Crystal record: CoPd2GeSb7 (P1)

CoPd2GeSb7 was derived from CoNi2Sn8 (P-1) by replacing Sn by Sb, then replacing Ni by Pd, then replacing 12.5% of the Sb by Ge in an ordered pattern.

Method
r2SCAN: meta-GGA DFT (our DFT code), gave the structure
HSE06: hybrid DFT (our DFT code), at the r2SCAN geometry
PBEsol: plane-wave DFT (our DFT code), relaxed for itself
PET-OMat-S: machine-learned potential, relaxed for itself

Computing times, on virtual CPUs of a shared Intel Xeon server
Method | k-points | One run
r2SCAN (our DFT code) | 6×5×4 | 4.4 min on 2 CPUs
r2SCAN (VASP) | 6×5×4 | not given
PBEsol (our DFT code) | 6×5×4 | 2.6 min on 2 CPUs
HSE06 (our DFT code) | 6×5×4 | 3.5 min on 8 CPUs
PET-OMat-S | n/a | under 1 s on 1 CPU
One run is the wall time to compute the 11-atom cell from scratch, at fixed geometry with those k-points, plus any analysis of its bands, orbitals and charges, which differs between methods.

The properties listed below are for a state with no moment on Co. HSE06 tends to make a metal's bands too wide and its moments too large, so a GGA is often nearer to measurement. The density of states is a broadened average over interpolated bands, and can be 20% or more from the value at the Fermi level itself.

Properties
Property | r2SCAN | HSE06 | PBEsol | PET-OMat-S
Formation energy (eV/atom) | −0.067 | n/a | −0.154 | −0.117
Volume per atom (Å³) | 22.88 | n/a | 22.26 | 23.36
Density of states within 0.4 eV of E_F (states/eV per atom) | 0.38 | 0.32 | 0.41 | n/a

It has no band gap in r2SCAN. It has none in HSE06 either.

Stability
At 0 K, PET-OMat-S finds no imaginary vibration in a supercell of 44 atoms.

Structure
The crystal is triclinic, P1 (No. 1), with a = 5.538 Å, b = 6.492 Å, c = 7.472 Å, α = 75.8°, β = 79.7°, γ = 77.1°. Its sites are Co (0.002, 0.004, 0.000); Pd (0.313, 0.328, 0.361), (0.678, 0.678, 0.630); Ge (0.164, 0.284, 0.066); Sb (0.853, 0.683, 0.947), (0.193, 0.644, 0.572), (0.808, 0.358, 0.425), (0.317, 0.036, 0.703), (0.680, 0.978, 0.295), (0.328, 0.751, 0.173), (0.664, 0.255, 0.829).